Relaxed structures: NaBa3BiO6

A uniaxial stress strained NaBa3BiO6 along [1-100]. Positive strain is tensile. Indices refer to the conventional cell of the ordered crystal (R-3c). The atoms and the rest of the lattice relaxed, so that the only stress is the imposed one.

NaBa3BiO6 (R-3c), relaxed in LDA (VASP):
{"group": "R-3c", "cell": {"a": 10.294, "c": 12.007}, "sites": [["Ba", "18e", 0, 0.3518, 0.25], ["Bi", "6b", 0, 0, 0], ["Na", "6a", 0, 0, 0.25], ["O", "36f", 0.0203, 0.1761, 0.3963]]}

NaBa3BiO6 (R-3c), -2% uniaxial strain along [1-100], relaxed in LDA (VASP):
{"group": "C2/c", "cell": {"a": 9.937, "b": 10.378, "c": 7.071, "beta": 91.34}, "sites": [["Ba", "4e", 0, 0.1013, 0.75], ["Ba", "8f", 0.1765, 0.4265, 0.8982], ["Bi", "4d", 0.25, 0.25, 0.5], ["Na", "4e", 0, 0.2494, 0.25], ["O", "8f", 0.0675, 0.3476, 0.5515], ["O", "8f", 0.1373, 0.0851, 0.4137], ["O", "8f", 0.2374, 0.3175, 0.2178]]}

NaBa3BiO6 (R-3c), -1% uniaxial strain along [1-100], relaxed in LDA (VASP):
{"group": "C2/c", "cell": {"a": 9.952, "b": 10.336, "c": 7.119, "beta": 91.99}, "sites": [["Ba", "4e", 0, 0.1016, 0.75], ["Ba", "8f", 0.1763, 0.4262, 0.8981], ["Bi", "4d", 0.25, 0.25, 0.5], ["Na", "4e", 0, 0.2498, 0.25], ["O", "8f", 0.0679, 0.3479, 0.5518], ["O", "8f", 0.1367, 0.0846, 0.4151], ["O", "8f", 0.2358, 0.3177, 0.219]]}

NaBa3BiO6 (R-3c), +1% uniaxial strain along [1-100], relaxed in LDA (VASP):
{"group": "C2/c", "cell": {"a": 9.991, "b": 10.255, "c": 7.213, "beta": 93.27}, "sites": [["Ba", "4e", 0, 0.102, 0.75], ["Ba", "8f", 0.1755, 0.4256, 0.8984], ["Bi", "4d", 0.25, 0.25, 0.5], ["Na", "4e", 0, 0.2501, 0.25], ["O", "8f", 0.0689, 0.3486, 0.5523], ["O", "8f", 0.1355, 0.0835, 0.4181], ["O", "8f", 0.2329, 0.3179, 0.2212]]}

NaBa3BiO6 (R-3c), +2% uniaxial strain along [1-100], relaxed in LDA (VASP):
{"group": "C2/c", "cell": {"a": 10.013, "b": 10.217, "c": 7.259, "beta": 93.89}, "sites": [["Ba", "4e", 0, 0.1022, 0.75], ["Ba", "8f", 0.175, 0.4254, 0.8987], ["Bi", "4d", 0.25, 0.25, 0.5], ["Na", "4e", 0, 0.2502, 0.25], ["O", "8f", 0.0694, 0.3489, 0.5526], ["O", "8f", 0.1349, 0.083, 0.4196], ["O", "8f", 0.2315, 0.3179, 0.2223]]}

NaBa3BiO6 (R-3c), +2% uniaxial strain along [1-100], other dimensions held, relaxed in LDA (VASP):
{"group": "C2/c", "cell": {"a": 10.041, "b": 10.295, "c": 7.264, "beta": 93.71}, "sites": [["Ba", "4e", 0, 0.1014, 0.75], ["Ba", "8f", 0.1748, 0.4252, 0.8994], ["Bi", "4d", 0.25, 0.25, 0.5], ["Na", "4e", 0, 0.2501, 0.25], ["O", "8f", 0.0698, 0.3488, 0.5523], ["O", "8f", 0.1355, 0.0835, 0.4195], ["O", "8f", 0.2325, 0.3174, 0.2222]]}
